Crystal record: Cd6S3Se2Te (C2/m)

Cd6S3Se2Te was built from Pb6S3Se2Te (C2/m) by replacing Pb by Cd.

The geometry is from r2SCAN (our DFT code, 500 eV cutoff) under symmetry constraints. Single-point runs followed with the hybrid HSE06 (our DFT code). Values from PBEsol (our DFT code) follow a separate relaxation.

Computing times, on virtual CPUs of a shared AMD EPYC server
Method | k-points | One run
r2SCAN (our DFT code) | 8×4×8 | 1.8 min on 2 CPUs
r2SCAN (VASP) | 8×4×8 | not given
PBEsol (our DFT code) | 8×4×8 | 2.1 min on 1 CPU
TM (VASP) | 8×4×8 | not given
SCAN (VASP) | 8×4×8 | not given
HSE06 (our DFT code) | 8×4×8 | 2 min on 16 CPUs
One run is the wall time to compute the 12-atom cell from scratch, at fixed geometry with those k-points, plus any analysis of its bands, orbitals and charges, which differs between methods.

A machine-learned potential finds that this structure, once disturbed, distorts and gains at least 47 meV per atom. The formation energy's elemental references include the S8 molecule. HSE06 tends to make a metal's bands too wide and its moments too large, so a GGA is often nearer to measurement. The density of states is a broadened average over interpolated bands, and can be 20% or more from the value at the Fermi level itself.

{"space_group": "C2/m (No. 12)", "abc_angstrom": [17.416, 3.977, 8], "angles": [90, 103.21, 90], "sites": [["S", "2c", 0, 0, 0.5], ["S", "4i", 0.3313, 0, 0.1689], ["Se", "4i", 0.3336, 0, 0.6616], ["Te", "2a", 0, 0, 0], ["Cd", "4i", 0.1673, 0, 0.5898], ["Cd", "4i", 0.1742, 0, 0.0843], ["Cd", "4i", 0.499, 0, 0.2704]]}

Property | Method and value
Formation energy (eV/atom) | r2SCAN gives −0.629, PBEsol gives −0.456
Volume per atom (Å³) | r2SCAN gives 22.48, PBEsol gives 21.76
Bulk modulus (GPa) | PBEsol gives 72
Density of states within 0.4 eV of E_F (states/eV per atom) | r2SCAN gives 0.12, HSE06 gives 0.07, PBEsol gives 0.19
Shear modulus (GPa) | PBEsol gives 31
Debye temperature from elasticity (K) | PBEsol gives 258

It has no band gap in r2SCAN. It has none in HSE06 either.

At 0 K, the machine-learned potential PET-MAD-S 1.6 finds no imaginary vibration in a supercell of 24 atoms.